GeSiN2 (P3m1)

GeSiN2 was modelled from PbSiN2 (P3m1; itself made from GaN by substitution) by replacing Pb by Ge.

Method
We optimised the atoms and lattice with plane-wave PBE+D3(BJ) in Quantum ESPRESSO, keeping the symmetry. We then ran G0W0@PBE (VASP) and r2SCAN+D3(BJ) (GPAW) on the result. For comparison we relaxed it with the machine-learned potential MACE-MPA-0+D3(BJ).

Computing times, on virtual CPUs of a shared Intel Xeon (Granite Rapids) server
Method | k-points | One run
PBE+D3(BJ) (Quantum ESPRESSO) | 11×11×4 | 86 s on 1 CPU
r2SCAN+D3(BJ) (GPAW) | 11×11×4 | not given
HSE06 (VASP) | 6×6×2 | not given
G0W0@PBE (VASP) | 5×5×2 | not given
MACE-MPA-0+D3(BJ) | n/a | under 1 s on 1 CPU
One run is the wall time to compute the 4-atom cell from scratch, at fixed geometry with those k-points, plus any analysis of its bands, orbitals and charges, which differs between methods.

A machine-learned potential finds that this structure, once disturbed, distorts and gains at least 20 meV per atom. The G0W0@PBE k-mesh misses a band edge, which was reached by a step of 0.73 eV along the PBE+D3(BJ) bands.

Structure
Trigonal, P3m1 (No. 156), with a = 2.943 Å, c = 7.033 Å
N 1b (1/3, 2/3, 0.972), 1a (0, 0, 0.292)
Si 1a (0, 0, 0.042)
Ge 1b (1/3, 2/3, 0.445)

Si has 4 N at 1.76 to 1.77 Å; Ge has 3 N at 2.01 Å.

Stability
At 0 K, MACE-MPA-0+D3(BJ) finds it unstable against strain.

Properties
Band gap (eV): PBE+D3(BJ) gives 1.45, G0W0@PBE gives 2.38, r2SCAN+D3(BJ) gives 1.69
Formation energy (eV/atom): PBE+D3(BJ) gives −0.531, MACE-MPA-0+D3(BJ) gives −0.550
Volume per atom (Å³): PBE+D3(BJ) gives 13.19, MACE-MPA-0+D3(BJ) gives 12.92
Harmonic-mean electron mass (m_e): PBE+D3(BJ) gives 0.512
Harmonic-mean hole mass (m_e): PBE+D3(BJ) gives 0.53

In PBE+D3(BJ) the gap is direct.